Crystal record: TiHfZn4 (F-43m)

This crystal was modelled from TiNbZn4 (F-43m) by replacing Nb by Hf.

The geometry is from r2SCAN (our DFT code, 500 eV cutoff) under symmetry constraints. Values from the hybrid HSE06 (our DFT code), PBEsol (our DFT code) and the machine-learned potential MACE-MPA-0 follow a separate relaxation.

Computing times, on virtual CPUs of a shared AMD EPYC server
Method | k-points | One run
r2SCAN (our DFT code) | 10×10×10 | 1.8 min on 1 CPU
r2SCAN (VASP) | 10×10×10 | not given
PBEsol (our DFT code) | 10×10×10 | 63 s on 1 CPU
r2SCAN (our DFT code, second run) | 10×10×10 | 63 s on 1 CPU
r2SCAN-L (VASP) | 10×10×10 | not given
HSE06 (our DFT code) | 8×8×8 | 55 s on 12 CPUs
HSE12 (our DFT code) | 8×8×8 | 71 s on 12 CPUs
MACE-MPA-0 | n/a | under 1 s on 1 CPU
PBEsol+DMFT (w2dynamics) | 14×14×14 | not given
One run is the wall time to compute the 6-atom cell from scratch, at fixed geometry with those k-points, plus any analysis of its bands, orbitals and charges, which differs between methods. DMFT's k-points and times are for primitive cells, which can have fewer atoms, and one run covers its bands and all the iterations of its loop.

r2SCAN tends to overstate a metal's moments. HSE06 tends to make a metal's bands too wide and its moments too large, so a GGA is often nearer to measurement. The density of states is a broadened average over interpolated bands, and can be 20% or more from the value at the Fermi level itself. Bulk TiHfZn4 was computed with parallel spins. At its relaxed geometry under PBEsol, the lower of two antiparallel starts ends about 15 meV per magnetic atom higher, and no other order was tried. That test may not hold for r2SCAN, which finds much larger moments.

The crystal is cubic (F-43m). Its primitive cell in POSCAR format:
TiHfZn4
1.0
0 3.5931 3.5931
3.5931 0 3.5931
3.5931 3.5931 0
Ti Zn Hf
1 4 1
Direct
0 0 0
0.3749 0.8754 0.3749
0.3749 0.3749 0.8754
0.3749 0.3749 0.3749
0.8754 0.3749 0.3749
0.75 0.75 0.75

Property | r2SCAN | HSE06 | PBEsol | MACE-MPA-0
Formation energy (eV/atom) | −0.299 | −0.259 | −0.234 | −0.204
Spin moment per atom (μB) | 0.42 | 0.44 | 0.32 | n/a
Volume per atom (Å³) | 15.46 | 15.90 | 15.12 | 15.72
Bulk modulus (GPa) | n/a | n/a | n/a | 110
Density of states at E_F (states/eV per atom) | 0.38 | 0.28 | 0.72 | n/a
Highest phonon at Γ (cm⁻¹) | n/a | n/a | 308 | 247

It has no band gap in r2SCAN, and the states at the Fermi level are mainly Ti d, Hf d and Zn p. It has none in HSE06 or HSE12 either. LDA in the program VASP disagrees on the density of states at E_F, giving 0.94 states/eV per atom. Dynamical mean-field theory (PBEsol+DMFT in w2dynamics; U = 3.7 eV and J = 0.57 eV on Ti d) describes the paramagnet at 600 K. Such results depend on U and J. The paramagnet is a metal whose quasiparticles are damped, so its mass enhancement is rough. It has a mass enhancement of 1.6 and unscreened d moments of up to 1.1 μB.

At 0 K, PBEsol finds no imaginary vibration at the zone centre.